Relaxed structures: Sn2Si3Ge5

Shear strain was applied to Sn2Si3Ge5 between [0001] and [1-100]. The strain is the decrease of the right angle between them, in hundredths of a radian. Indices refer to the conventional cell of the ordered crystal (R3m). On the cubic axes of the simpler crystal in which Si and Sn aren't told apart, [0001] is of the type <111> and [1-100] is of the type <211>. Only the atoms relaxed in the strained cells.

Sn2Si3Ge5 (R3m), relaxed in rev-vdW-DF2 (VASP):
{"group": "R3m", "cell": {"a": 4.128, "c": 50.651}, "sites": [["Ge", "3a", 0, 0, 0.0476], ["Ge", "3a", 0, 0, 0.2456], ["Ge", "3a", 0, 0, 0.4541], ["Ge", "3a", 0, 0, 0.6522], ["Ge", "3a", 0, 0, 0.85], ["Si", "3a", 0, 0, 0.198], ["Si", "3a", 0, 0, 0.8019], ["Si", "3a", 0, 0, 0.9999], ["Sn", "3a", 0, 0, 0.4013], ["Sn", "3a", 0, 0, 0.5993]]}

Sn2Si3Ge5 (R3m), relaxed in r2SCAN+rVV10 (our DFT code):
{"group": "R3m", "cell": {"a": 4.069, "c": 50.029}, "sites": [["Ge", "3a", 0, 0, 0.0477], ["Ge", "3a", 0, 0, 0.2458], ["Ge", "3a", 0, 0, 0.4539], ["Ge", "3a", 0, 0, 0.652], ["Ge", "3a", 0, 0, 0.85], ["Si", "3a", 0, 0, 0.0001], ["Si", "3a", 0, 0, 0.1982], ["Si", "3a", 0, 0, 0.802], ["Sn", "3a", 0, 0, 0.4011], ["Sn", "3a", 0, 0, 0.5992]]}

Sn2Si3Ge5 (R3m), relaxed in r2SCANh (our DFT code):
{"group": "R3m", "cell": {"a": 4.07, "c": 50.099}, "sites": [["Ge", "3a", 0, 0, 0.15], ["Ge", "3a", 0, 0, 0.3481], ["Ge", "3a", 0, 0, 0.5463], ["Ge", "3a", 0, 0, 0.7541], ["Ge", "3a", 0, 0, 0.9523], ["Si", "3a", 0, 0, 0.198], ["Si", "3a", 0, 0, 0.8017], ["Si", "3a", 0, 0, 0.9999], ["Sn", "3a", 0, 0, 0.4008], ["Sn", "3a", 0, 0, 0.599]]}

Sn2Si3Ge5 (R3m), +0.75% shear strain between [0001] and [1-100], relaxed in r2SCAN (our DFT code):
{"group": "Cm", "cell": {"a": 7.071, "b": 4.083, "c": 16.879, "beta": 97.6}, "sites": [["Ge", "2a", 0.0453, 0.5, 0.6385], ["Ge", "2a", 0.1501, 0, 0.45], ["Ge", "2a", 0.2542, 0.5, 0.2626], ["Ge", "2a", 0.3476, 0, 0.0441], ["Ge", "2a", 0.4523, 0.5, 0.8569], ["Si", "2a", 0.1975, 0, 0.594], ["Si", "2a", 0.3022, 0.5, 0.4052], ["Si", "2a", 0.4997, 0.5, 0.9996], ["Sn", "2a", 0.0996, 0.5, 0.7968], ["Sn", "2a", 0.4015, 0, 0.2025]]}

Sn2Si3Ge5 (R3m), +0.75% shear strain between [0001] and [1-100], relaxed in PBEsol (our DFT code):
{"group": "Cm", "cell": {"a": 7.067, "b": 4.08, "c": 16.833, "beta": 97.61}, "sites": [["Ge", "2a", 0.0451, 0.5, 0.6378], ["Ge", "2a", 0.15, 0, 0.4499], ["Ge", "2a", 0.2546, 0.5, 0.263], ["Ge", "2a", 0.3472, 0, 0.0437], ["Ge", "2a", 0.4523, 0.5, 0.8571], ["Si", "2a", 0.1976, 0, 0.5942], ["Si", "2a", 0.3024, 0.5, 0.406], ["Si", "2a", 0.4997, 0.5, 0.0001], ["Sn", "2a", 0.0994, 0.5, 0.7961], ["Sn", "2a", 0.4017, 0, 0.2021]]}

Sn2Si3Ge5 (R3m), +0.75% shear strain between [0001] and [1-100], relaxed in r2SCAN+rVV10 (our DFT code):
{"group": "Cm", "cell": {"a": 7.048, "b": 4.069, "c": 16.823, "beta": 97.6}, "sites": [["Ge", "2a", 0.0452, 0.5, 0.6384], ["Ge", "2a", 0.15, 0, 0.4499], ["Ge", "2a", 0.2544, 0.5, 0.2627], ["Ge", "2a", 0.3475, 0, 0.0441], ["Ge", "2a", 0.4523, 0.5, 0.857], ["Si", "2a", 0.1975, 0, 0.5941], ["Si", "2a", 0.3022, 0.5, 0.4053], ["Si", "2a", 0.4997, 0.5, 0.9997], ["Sn", "2a", 0.0995, 0.5, 0.7966], ["Sn", "2a", 0.4016, 0, 0.2023]]}

Sn2Si3Ge5 (R3m), +0.75% shear strain between [0001] and [1-100], relaxed in r2SCANh (our DFT code):
{"group": "Cm", "cell": {"a": 7.05, "b": 4.07, "c": 16.845, "beta": 97.59}, "sites": [["Ge", "2a", 0.0456, 0.5, 0.6388], ["Ge", "2a", 0.1498, 0, 0.45], ["Ge", "2a", 0.2543, 0.5, 0.2623], ["Ge", "2a", 0.3476, 0, 0.0442], ["Ge", "2a", 0.4521, 0.5, 0.8569], ["Si", "2a", 0.1977, 0, 0.594], ["Si", "2a", 0.3019, 0.5, 0.405], ["Si", "2a", 0.4997, 0.5, 0.9996], ["Sn", "2a", 0.0995, 0.5, 0.7969], ["Sn", "2a", 0.4017, 0, 0.2023]]}

Sn2Si3Ge5 (R3m), +0.75% shear strain between [0001] and [1-100], relaxed in HSE06 (our DFT code):
{"group": "Cm", "cell": {"a": 7.072, "b": 4.083, "c": 16.898, "beta": 97.59}, "sites": [["Ge", "2a", 0.0457, 0.5, 0.6388], ["Ge", "2a", 0.1498, 0, 0.4499], ["Ge", "2a", 0.2543, 0.5, 0.2623], ["Ge", "2a", 0.3477, 0, 0.0442], ["Ge", "2a", 0.4521, 0.5, 0.8568], ["Si", "2a", 0.1978, 0, 0.594], ["Si", "2a", 0.3018, 0.5, 0.405], ["Si", "2a", 0.4998, 0.5, 0.9996], ["Sn", "2a", 0.0994, 0.5, 0.7969], ["Sn", "2a", 0.4017, 0, 0.2024]]}

Sn2Si3Ge5 (R3m), +0.75% shear strain between [0001] and [1-100], relaxed in LDA (CP2K):
{"group": "Cm", "cell": {"a": 6.974, "b": 4.027, "c": 16.606, "beta": 97.62}, "sites": [["Ge", "2a", 0.0454, 0.5, 0.6389], ["Ge", "2a", 0.1501, 0, 0.4499], ["Ge", "2a", 0.2539, 0.5, 0.2617], ["Ge", "2a", 0.3477, 0, 0.0444], ["Ge", "2a", 0.452, 0.5, 0.8562], ["Si", "2a", 0.1977, 0, 0.5945], ["Si", "2a", 0.3022, 0.5, 0.4052], ["Si", "2a", 0.4998, 0.5, 0.9997], ["Sn", "2a", 0.0996, 0.5, 0.797], ["Sn", "2a", 0.4015, 0, 0.2025]]}

Sn2Si3Ge5 (R3m), +1.5% shear strain between [0001] and [1-100], relaxed in r2SCAN (our DFT code):
{"group": "Cm", "cell": {"a": 7.072, "b": 4.083, "c": 16.862, "beta": 97.18}, "sites": [["Ge", "2a", 0.0444, 0.5, 0.6385], ["Ge", "2a", 0.1502, 0, 0.45], ["Ge", "2a", 0.2544, 0.5, 0.2626], ["Ge", "2a", 0.3471, 0, 0.0441], ["Ge", "2a", 0.4523, 0.5, 0.8569], ["Si", "2a", 0.1969, 0, 0.594], ["Si", "2a", 0.3026, 0.5, 0.4052], ["Si", "2a", 0.4995, 0.5, 0.9996], ["Sn", "2a", 0.1003, 0.5, 0.7968], ["Sn", "2a", 0.4024, 0, 0.2025]]}

Sn2Si3Ge5 (R3m), +1.5% shear strain between [0001] and [1-100], relaxed in PBEsol (our DFT code):
{"group": "Cm", "cell": {"a": 7.067, "b": 4.08, "c": 16.816, "beta": 97.19}, "sites": [["Ge", "2a", 0.0442, 0.5, 0.6378], ["Ge", "2a", 0.15, 0, 0.4499], ["Ge", "2a", 0.2548, 0.5, 0.263], ["Ge", "2a", 0.3466, 0, 0.0437], ["Ge", "2a", 0.4523, 0.5, 0.8571], ["Si", "2a", 0.1971, 0, 0.5942], ["Si", "2a", 0.3028, 0.5, 0.406], ["Si", "2a", 0.4995, 0.5, 0.0001], ["Sn", "2a", 0.1001, 0.5, 0.7961], ["Sn", "2a", 0.4026, 0, 0.202]]}

Sn2Si3Ge5 (R3m), +1.5% shear strain between [0001] and [1-100], relaxed in r2SCAN+rVV10 (our DFT code):
{"group": "Cm", "cell": {"a": 7.048, "b": 4.069, "c": 16.806, "beta": 97.18}, "sites": [["Ge", "2a", 0.0443, 0.5, 0.6384], ["Ge", "2a", 0.1501, 0, 0.4499], ["Ge", "2a", 0.2546, 0.5, 0.2627], ["Ge", "2a", 0.347, 0, 0.0441], ["Ge", "2a", 0.4523, 0.5, 0.857], ["Si", "2a", 0.197, 0, 0.5941], ["Si", "2a", 0.3026, 0.5, 0.4053], ["Si", "2a", 0.4995, 0.5, 0.9997], ["Sn", "2a", 0.1002, 0.5, 0.7966], ["Sn", "2a", 0.4025, 0, 0.2023]]}

Sn2Si3Ge5 (R3m), +1.5% shear strain between [0001] and [1-100], relaxed in r2SCANh (our DFT code):
{"group": "Cm", "cell": {"a": 7.05, "b": 4.07, "c": 16.828, "beta": 97.17}, "sites": [["Ge", "2a", 0.045, 0.5, 0.6388], ["Ge", "2a", 0.1497, 0, 0.4499], ["Ge", "2a", 0.2545, 0.5, 0.2623], ["Ge", "2a", 0.3472, 0, 0.0442], ["Ge", "2a", 0.452, 0.5, 0.8569], ["Si", "2a", 0.1974, 0, 0.594], ["Si", "2a", 0.3021, 0.5, 0.4049], ["Si", "2a", 0.4996, 0.5, 0.9996], ["Sn", "2a", 0.1, 0.5, 0.7969], ["Sn", "2a", 0.4026, 0, 0.2023]]}

Sn2Si3Ge5 (R3m), +1.5% shear strain between [0001] and [1-100], relaxed in HSE06 (our DFT code):
{"group": "Cm", "cell": {"a": 7.072, "b": 4.083, "c": 16.88, "beta": 97.17}, "sites": [["Ge", "2a", 0.0451, 0.5, 0.6389], ["Ge", "2a", 0.1496, 0, 0.4499], ["Ge", "2a", 0.2545, 0.5, 0.2622], ["Ge", "2a", 0.3472, 0, 0.0443], ["Ge", "2a", 0.4519, 0.5, 0.8568], ["Si", "2a", 0.1975, 0, 0.594], ["Si", "2a", 0.302, 0.5, 0.405], ["Si", "2a", 0.4997, 0.5, 0.9996], ["Sn", "2a", 0.0999, 0.5, 0.7969], ["Sn", "2a", 0.4025, 0, 0.2023]]}

Sn2Si3Ge5 (R3m), +1.5% shear strain between [0001] and [1-100], relaxed in LDA (CP2K):
{"group": "Cm", "cell": {"a": 6.974, "b": 4.027, "c": 16.589, "beta": 97.2}, "sites": [["Ge", "2a", 0.0446, 0.5, 0.6389], ["Ge", "2a", 0.1502, 0, 0.4499], ["Ge", "2a", 0.254, 0.5, 0.2617], ["Ge", "2a", 0.3473, 0, 0.0444], ["Ge", "2a", 0.452, 0.5, 0.8562], ["Si", "2a", 0.1972, 0, 0.5945], ["Si", "2a", 0.3026, 0.5, 0.4052], ["Si", "2a", 0.4997, 0.5, 0.9997], ["Sn", "2a", 0.1002, 0.5, 0.797], ["Sn", "2a", 0.4022, 0, 0.2025]]}

Sn2Si3Ge5 (R3m), +2.25% shear strain between [0001] and [1-100], relaxed in r2SCAN (our DFT code):
{"group": "Cm", "cell": {"a": 7.072, "b": 4.083, "c": 16.845, "beta": 96.75}, "sites": [["Ge", "2a", 0.0435, 0.5, 0.6384], ["Ge", "2a", 0.1502, 0, 0.45], ["Ge", "2a", 0.2546, 0.5, 0.2626], ["Ge", "2a", 0.3466, 0, 0.0441], ["Ge", "2a", 0.4523, 0.5, 0.8569], ["Si", "2a", 0.1964, 0, 0.594], ["Si", "2a", 0.3029, 0.5, 0.4052], ["Si", "2a", 0.4993, 0.5, 0.9996], ["Sn", "2a", 0.1009, 0.5, 0.7967], ["Sn", "2a", 0.4032, 0, 0.2024]]}

Sn2Si3Ge5 (R3m), +2.25% shear strain between [0001] and [1-100], relaxed in PBEsol (our DFT code):
{"group": "Cm", "cell": {"a": 7.067, "b": 4.08, "c": 16.799, "beta": 96.77}, "sites": [["Ge", "2a", 0.0434, 0.5, 0.6378], ["Ge", "2a", 0.15, 0, 0.4499], ["Ge", "2a", 0.255, 0.5, 0.263], ["Ge", "2a", 0.3461, 0, 0.0437], ["Ge", "2a", 0.4522, 0.5, 0.8571], ["Si", "2a", 0.1967, 0, 0.5942], ["Si", "2a", 0.3031, 0.5, 0.406], ["Si", "2a", 0.4993, 0.5, 0.0001], ["Sn", "2a", 0.1007, 0.5, 0.7961], ["Sn", "2a", 0.4035, 0, 0.202]]}

Sn2Si3Ge5 (R3m), +2.25% shear strain between [0001] and [1-100], relaxed in rev-vdW-DF2 (VASP):
{"group": "Cm", "cell": {"a": 7.151, "b": 4.128, "c": 17.001, "beta": 96.77}, "sites": [["Ge", "2a", 0.0432, 0.5, 0.6378], ["Ge", "2a", 0.15, 0, 0.4499], ["Ge", "2a", 0.255, 0.5, 0.2631], ["Ge", "2a", 0.3462, 0, 0.0436], ["Ge", "2a", 0.4524, 0.5, 0.8572], ["Si", "2a", 0.1965, 0, 0.5942], ["Si", "2a", 0.3031, 0.5, 0.406], ["Si", "2a", 0.4995, 0.5, 0.0002], ["Sn", "2a", 0.1008, 0.5, 0.7962], ["Sn", "2a", 0.4034, 0, 0.202]]}

Sn2Si3Ge5 (R3m), +2.25% shear strain between [0001] and [1-100], relaxed in r2SCAN+rVV10 (our DFT code):
{"group": "Cm", "cell": {"a": 7.048, "b": 4.069, "c": 16.789, "beta": 96.75}, "sites": [["Ge", "2a", 0.0434, 0.5, 0.6384], ["Ge", "2a", 0.1501, 0, 0.4499], ["Ge", "2a", 0.2548, 0.5, 0.2627], ["Ge", "2a", 0.3465, 0, 0.0441], ["Ge", "2a", 0.4522, 0.5, 0.857], ["Si", "2a", 0.1965, 0, 0.5941], ["Si", "2a", 0.303, 0.5, 0.4053], ["Si", "2a", 0.4994, 0.5, 0.9997], ["Sn", "2a", 0.1008, 0.5, 0.7965], ["Sn", "2a", 0.4034, 0, 0.2023]]}

Sn2Si3Ge5 (R3m), +2.25% shear strain between [0001] and [1-100], relaxed in r2SCANh (our DFT code):
{"group": "Cm", "cell": {"a": 7.05, "b": 4.07, "c": 16.811, "beta": 96.74}, "sites": [["Ge", "2a", 0.0443, 0.5, 0.6388], ["Ge", "2a", 0.1496, 0, 0.4499], ["Ge", "2a", 0.2547, 0.5, 0.2623], ["Ge", "2a", 0.3467, 0, 0.0442], ["Ge", "2a", 0.4518, 0.5, 0.8569], ["Si", "2a", 0.197, 0, 0.594], ["Si", "2a", 0.3023, 0.5, 0.4049], ["Si", "2a", 0.4995, 0.5, 0.9996], ["Sn", "2a", 0.1005, 0.5, 0.7969], ["Sn", "2a", 0.4034, 0, 0.2023]]}

Sn2Si3Ge5 (R3m), +2.25% shear strain between [0001] and [1-100], relaxed in HSE06 (our DFT code):
{"group": "Cm", "cell": {"a": 7.072, "b": 4.083, "c": 16.863, "beta": 96.74}, "sites": [["Ge", "2a", 0.0444, 0.5, 0.6389], ["Ge", "2a", 0.1495, 0, 0.4499], ["Ge", "2a", 0.2546, 0.5, 0.2622], ["Ge", "2a", 0.3468, 0, 0.0443], ["Ge", "2a", 0.4517, 0.5, 0.8568], ["Si", "2a", 0.1972, 0, 0.594], ["Si", "2a", 0.3022, 0.5, 0.405], ["Si", "2a", 0.4996, 0.5, 0.9996], ["Sn", "2a", 0.1005, 0.5, 0.7969], ["Sn", "2a", 0.4034, 0, 0.2023]]}

Sn2Si3Ge5 (R3m), +2.25% shear strain between [0001] and [1-100], relaxed in LDA (CP2K):
{"group": "Cm", "cell": {"a": 6.975, "b": 4.027, "c": 16.573, "beta": 96.77}, "sites": [["Ge", "2a", 0.0438, 0.5, 0.6389], ["Ge", "2a", 0.1502, 0, 0.4499], ["Ge", "2a", 0.2541, 0.5, 0.2617], ["Ge", "2a", 0.3468, 0, 0.0444], ["Ge", "2a", 0.452, 0.5, 0.8562], ["Si", "2a", 0.1968, 0, 0.5945], ["Si", "2a", 0.303, 0.5, 0.4052], ["Si", "2a", 0.4996, 0.5, 0.9997], ["Sn", "2a", 0.1008, 0.5, 0.7969], ["Sn", "2a", 0.403, 0, 0.2025]]}
